Relaxed structures: Hf3Zr2S5Te5

The amount of Sc in Hf3Zr2S5Te5 was varied, by putting it in place of one Zr atom (site 1 of 2) in cells of 45 and 30 atoms. In each cell the atoms and the lattice relaxed.

Hf3Zr2S5Te5 (P3m1), relaxed in optB88-vdW (CP2K):
{"group": "P3m1", "cell": {"a": 3.817, "c": 31.995}, "sites": [["Hf", "1a", 0, 0, 0.3809], ["Hf", "1a", 0, 0, 0.6055], ["Hf", "1a", 0, 0, 0.8047], ["S", "1b", "1/3", "2/3", 0.049], ["S", "1b", "1/3", "2/3", 0.2491], ["S", "1b", "1/3", "2/3", 0.8476], ["S", "1c", "2/3", "1/3", 0.3407], ["S", "1c", "2/3", "1/3", 0.7616], ["Te", "1b", "1/3", "2/3", 0.4401], ["Te", "1b", "1/3", "2/3", 0.6632], ["Te", "1c", "2/3", "1/3", 0.1473], ["Te", "1c", "2/3", "1/3", 0.5478], ["Te", "1c", "2/3", "1/3", 0.9469], ["Zr", "1a", 0, 0, 0.0075], ["Zr", "1a", 0, 0, 0.208]]}

Sc substituting for Zr (site 1 of 2) in Hf3Zr2S5Te5 (P3m1), 16.7% Sc, relaxed in r2SCAN+D3(BJ) (VASP):
{"group": "P31m", "cell": {"a": 6.56, "c": 31.847}, "sites": [["Hf", "1a", 0, 0, 0.3832], ["Hf", "1a", 0, 0, 0.6039], ["Hf", "1a", 0, 0, 0.8035], ["Hf", "2b", "1/3", "2/3", 0.3832], ["Hf", "2b", "1/3", "2/3", 0.6039], ["Hf", "2b", "1/3", "2/3", 0.8035], ["S", "3c", 0, 0.3334, 0.8457], ["S", "3c", 0, 0.3335, 0.249], ["S", "3c", 0, 0.3362, 0.0492], ["S", "3c", 0, 0.6667, 0.3431], ["S", "3c", 0, 0.6667, 0.7606], ["Sc", "1a", 0, 0, 0.0089], ["Te", "3c", 0, "1/3", 0.6611], ["Te", "3c", 0, 0.3333, 0.442], ["Te", "3c", 0, "2/3", 0.5466], ["Te", "3c", 0, 0.667, 0.1477], ["Te", "3c", 0, 0.6671, 0.9476], ["Zr", "1a", 0, 0, 0.208], ["Zr", "2b", "1/3", "2/3", 0.009], ["Zr", "2b", "1/3", "2/3", 0.2079]]}

Sc substituting for Zr (site 1 of 2) in Hf3Zr2S5Te5 (P3m1), 16.7% Sc, relaxed in PBE+D3(BJ) (VASP):
{"group": "P31m", "cell": {"a": 6.465, "c": 31.189}, "sites": [["Hf", "1a", 0, 0, 0.1968], ["Hf", "1a", 0, 0, 0.3968], ["Hf", "1a", 0, 0, 0.6161], ["Hf", "2b", "1/3", "2/3", 0.1968], ["Hf", "2b", "1/3", "2/3", 0.3968], ["Hf", "2b", "1/3", "2/3", 0.6161], ["S", "3c", 0, 0.3333, 0.2418], ["S", "3c", 0, 0.3333, 0.6582], ["S", "3c", 0, 0.6637, 0.9487], ["S", "3c", 0, 0.6663, 0.7492], ["S", "3c", 0, 0.6665, 0.1523], ["Sc", "1a", 0, 0, 0.9904], ["Te", "3c", 0, 0.3312, 0.0543], ["Te", "3c", 0, 0.3329, 0.8546], ["Te", "3c", 0, 0.3333, 0.4565], ["Te", "3c", 0, 0.6667, 0.5547], ["Te", "3c", 0, "2/3", 0.3371], ["Zr", "1a", 0, 0, 0.7919], ["Zr", "2b", "1/3", "2/3", 0.7921], ["Zr", "2b", "1/3", "2/3", 0.9909]]}

Sc substituting for Zr (site 1 of 2) in Hf3Zr2S5Te5 (P3m1), 16.7% Sc, relaxed in optB88-vdW (CP2K):
{"group": "P31m", "cell": {"a": 6.605, "c": 32.012}, "sites": [["Hf", "1a", 0, 0, 0.1954], ["Hf", "1a", 0, 0, 0.3945], ["Hf", "1a", 0, 0, 0.6192], ["Hf", "2b", "1/3", "2/3", 0.1954], ["Hf", "2b", "1/3", "2/3", 0.3945], ["Hf", "2b", "1/3", "2/3", 0.6192], ["S", "3c", 0, 0.3333, 0.6594], ["S", "3c", 0, 0.3333, 0.2386], ["S", "3c", 0, 0.6651, 0.9508], ["S", "3c", 0, 0.6665, 0.7511], ["S", "3c", 0, 0.6666, 0.1527], ["Sc", "1a", 0, 0, 0.9914], ["Te", "3c", 0, 0.3318, 0.0528], ["Te", "3c", 0, 0.3331, 0.853], ["Te", "3c", 0, 0.3333, 0.4522], ["Te", "3c", 0, 0.6667, 0.56], ["Te", "3c", 0, 0.6667, 0.3369], ["Zr", "1a", 0, 0, 0.7922], ["Zr", "2b", "1/3", "2/3", 0.7923], ["Zr", "2b", "1/3", "2/3", 0.9911]]}

Sc substituting for Zr (site 1 of 2) in Hf3Zr2S5Te5 (P3m1), 25% Sc, relaxed in r2SCAN+D3(BJ) (VASP):
30
Lattice="-1.8872 -3.2687 0 3.7744 0 0 0 0 63.951" pbc="T T T"
Sc 0 0 0.463
S 1.887 -1.09 1.668
Te 0 -2.179 4.759
Zr 0 0 6.689
S 1.887 -1.09 8.009
S 0 -2.179 10.998
Hf 0 0 12.28
Te 1.887 -1.09 14.16
Te 0 -2.179 17.494
Hf 0 0 19.325
Te 1.887 -1.09 21.158
S 0 -2.179 24.341
Hf 0 0 25.708
S 1.887 -1.09 27.072
Te 0 -2.179 30.284
Zr 0 0 32.206
S 1.887 -1.09 33.525
Te 0 -2.179 36.679
Zr 0 0 38.601
S 1.887 -1.09 39.917
S 0 -2.179 42.906
Hf 0 0 44.195
Te 1.887 -1.09 46.07
Te 0 -2.179 49.403
Hf 0 0 51.237
Te 1.887 -1.09 53.068
S 0 -2.179 56.229
Hf 0 0 57.607
S 1.887 -1.09 58.956
Te 0 -2.179 62.282

Sc substituting for Zr (site 1 of 2) in Hf3Zr2S5Te5 (P3m1), 25% Sc, relaxed in PBE+D3(BJ) (VASP):
30
Lattice="-1.8622 -3.2255 0 3.7245 0 0 0 0 62.5368" pbc="T T T"
Sc 0 0 0.446
S 1.862 -1.075 1.686
Te 0 -2.15 4.57
Zr 0 0 6.54
S 1.862 -1.075 7.879
S 0 -2.15 10.72
Hf 0 0 12.038
Te 1.862 -1.075 13.954
Te 0 -2.15 17.019
Hf 0 0 18.883
Te 1.862 -1.075 20.75
S 0 -2.15 23.73
Hf 0 0 25.133
S 1.862 -1.075 26.534
Te 0 -2.15 29.548
Zr 0 0 31.5
S 1.862 -1.075 32.85
Te 0 -2.15 35.79
Zr 0 0 37.744
S 1.862 -1.075 39.086
S 0 -2.15 41.923
Hf 0 0 43.243
Te 1.862 -1.075 45.158
Te 0 -2.15 48.218
Hf 0 0 50.083
Te 1.862 -1.075 51.95
S 0 -2.15 54.916
Hf 0 0 56.326
S 1.862 -1.075 57.712
Te 0 -2.15 60.854

Sc substituting for Zr (site 1 of 2) in Hf3Zr2S5Te5 (P3m1), 25% Sc, relaxed in optB88-vdW (CP2K):
30
Lattice="-1.9021 -3.2945 0 3.8041 0 0 0 0 64.1859" pbc="T T T"
Sc 0 0 0.44
S 1.902 -1.098 1.642
Te 0 -2.196 4.748
Zr 0 0 6.708
S 1.902 -1.098 8.033
S 0 -2.196 10.979
Hf 0 0 12.272
Te 1.902 -1.098 14.17
Te 0 -2.196 17.583
Hf 0 0 19.434
Te 1.902 -1.098 21.284
S 0 -2.196 24.441
Hf 0 0 25.825
S 1.902 -1.098 27.204
Te 0 -2.196 30.376
Zr 0 0 32.319
S 1.902 -1.098 33.654
Te 0 -2.196 36.794
Zr 0 0 38.741
S 1.902 -1.098 40.065
S 0 -2.196 42.994
Hf 0 0 44.288
Te 1.902 -1.098 46.187
Te 0 -2.196 49.635
Hf 0 0 51.489
Te 1.902 -1.098 53.337
S 0 -2.196 56.471
Hf 0 0 57.859
S 1.902 -1.098 59.224
Te 0 -2.196 62.499
